Relaxed structures: Ta2PdAl3

Films of Ta2PdAl3 with (10-10) faces were cut to different thicknesses. Each has the bulk's composition, and bare surfaces. Indices refer to the conventional cell of the ordered crystal (P63/mmc). The in-plane lattice was held at the bulk's, and all atoms relaxed.

Ta2PdAl3 (P63/mmc), relaxed in PBEsol:
{"group": "P6_3/mmc", "cell": {"a": 5.16, "c": 7.924}, "sites": [["Al", "6h", 0.1711, 0.3423, 0.75], ["Pd", "2a", 0, 0, 0], ["Ta", "4f", "1/3", "2/3", 0.0713]]}

The (10-10) surface of Ta2PdAl3 (P63/mmc), 4.5 Å film, relaxed in r2SCAN:
12
Lattice="5.1743 0 0 0 7.9625 0 0 0 16.0592" pbc="T T F"
Al 2.587 1.991 6.414
Ta 0 0.594 6.842
Ta 0 3.387 6.842
Al 1.239 5.972 7.107
Al 3.935 5.972 7.107
Pd 2.587 0 8.03
Pd 2.587 3.981 8.03
Al 1.239 1.991 8.952
Al 3.935 1.991 8.952
Ta 0 4.575 9.217
Ta 0 7.369 9.217
Al 2.587 5.972 9.646

The (10-10) surface of Ta2PdAl3 (P63/mmc), 4.5 Å film, relaxed in PBEsol:
12
Lattice="5.1602 0 0 0 7.9239 0 0 0 16.0592" pbc="T T F"
Al 2.58 1.981 6.42
Ta 0 0.619 6.886
Ta 0 3.343 6.886
Al 1.244 5.943 7.047
Al 3.916 5.943 7.047
Pd 2.58 0 8.03
Pd 2.58 3.962 8.03
Al 1.244 1.981 9.012
Al 3.916 1.981 9.012
Ta 0 4.581 9.173
Ta 0 7.305 9.173
Al 2.58 5.943 9.639

The (10-10) surface of Ta2PdAl3 (P63/mmc), 8.9 Å film, relaxed in r2SCAN:
24
Lattice="5.1743 0 0 0 7.9625 0 0 0 20.5281" pbc="T T F"
Al 2.587 1.991 6.365
Ta 0 0.62 6.85
Ta 0 3.362 6.85
Al 1.2 5.972 7.199
Al 3.974 5.972 7.199
Pd 2.587 4.012 7.893
Pd 2.587 7.932 7.893
Al 1.296 1.991 8.864
Al 3.878 1.991 8.864
Ta 0 4.507 9.515
Al 2.587 5.972 9.479
Ta 0 7.437 9.515
Ta 2.587 0.526 11.014
Al 0 1.991 11.05
Ta 2.587 3.456 11.014
Al 1.291 5.972 11.664
Al 3.883 5.972 11.664
Pd 0 0.031 12.635
Pd 0 3.95 12.635
Al 1.387 1.991 13.329
Al 3.787 1.991 13.329
Ta 2.587 4.601 13.678
Ta 2.587 7.343 13.678
Al 0 5.972 14.163

The (10-10) surface of Ta2PdAl3 (P63/mmc), 8.9 Å film, relaxed in PBEsol:
24
Lattice="5.1602 0 0 0 7.9239 0 0 0 20.5281" pbc="T T F"
Al 2.58 1.981 6.361
Ta 0 0.628 6.879
Ta 0 3.334 6.879
Al 1.202 5.943 7.177
Al 3.958 5.943 7.177
Pd 2.58 3.99 7.906
Pd 2.58 7.896 7.906
Al 1.295 1.981 8.875
Al 3.865 1.981 8.875
Ta 0 4.493 9.509
Al 2.58 5.943 9.472
Ta 0 7.393 9.509
Ta 2.58 0.531 11.019
Ta 2.58 3.431 11.019
Al 0 1.981 11.056
Al 1.285 5.943 11.653
Al 3.875 5.943 11.653
Pd 0 0.028 12.622
Pd 0 3.934 12.622
Al 1.378 1.981 13.351
Al 3.782 1.981 13.351
Ta 2.58 4.59 13.649
Ta 2.58 7.296 13.649
Al 0 5.943 14.167

The (10-10) surface of Ta2PdAl3 (P63/mmc), 13.4 Å film, relaxed in r2SCAN:
36
Lattice="5.1743 0 0 0 7.9625 0 0 0 24.9971" pbc="T T F"
Al 2.587 1.991 6.356
Ta 0 0.618 6.84
Ta 0 3.363 6.84
Al 1.201 5.972 7.196
Al 3.973 5.972 7.196
Pd 2.587 4.016 7.899
Pd 2.587 7.928 7.899
Al 1.296 1.991 8.843
Al 3.879 1.991 8.843
Ta 0 4.501 9.506
Al 2.587 5.972 9.499
Ta 0 7.442 9.506
Ta 2.587 0.564 11.012
Al 0 1.991 10.999
Ta 2.587 3.417 11.012
Al 1.329 5.972 11.71
Al 3.846 5.972 11.71
Pd 0 0 12.499
Pd 0 3.981 12.499
Al 1.329 1.991 13.287
Al 3.846 1.991 13.287
Ta 2.587 4.546 13.985
Al 0 5.972 13.998
Ta 2.587 7.398 13.985
Ta 0 0.52 15.491
Al 2.587 1.991 15.498
Ta 0 3.461 15.491
Al 1.296 5.972 16.154
Al 3.879 5.972 16.154
Pd 2.587 0.034 17.098
Pd 2.587 3.947 17.098
Al 1.201 1.991 17.801
Al 3.973 1.991 17.801
Ta 0 4.599 18.157
Ta 0 7.344 18.157
Al 2.587 5.972 18.641

The (10-10) surface of Ta2PdAl3 (P63/mmc), 13.4 Å film, relaxed in PBEsol:
36
Lattice="5.1602 0 0 0 7.9239 0 0 0 24.9971" pbc="T T F"
Al 2.58 1.981 6.358
Ta 0 0.62 6.871
Ta 0 3.342 6.871
Al 1.202 5.943 7.186
Al 3.958 5.943 7.186
Pd 2.58 3.993 7.92
Pd 2.58 7.893 7.92
Al 1.294 1.981 8.857
Al 3.866 1.981 8.857
Ta 0 4.485 9.511
Al 2.58 5.943 9.503
Ta 0 7.401 9.511
Ta 2.58 0.565 11.021
Al 0 1.981 11.004
Ta 2.58 3.397 11.021
Al 1.326 5.943 11.709
Al 3.834 5.943 11.709
Pd 0 0 12.499
Pd 0 3.962 12.499
Al 1.326 1.981 13.288
Al 3.834 1.981 13.288
Ta 2.58 4.527 13.976
Al 0 5.943 13.993
Ta 2.58 7.359 13.976
Ta 0 0.523 15.486
Al 2.58 1.981 15.494
Ta 0 3.439 15.486
Al 1.294 5.943 16.14
Al 3.866 5.943 16.14
Pd 2.58 0.031 17.077
Pd 2.58 3.931 17.077
Al 1.202 1.981 17.811
Al 3.958 1.981 17.811
Ta 0 4.582 18.126
Ta 0 7.304 18.126
Al 2.58 5.943 18.639
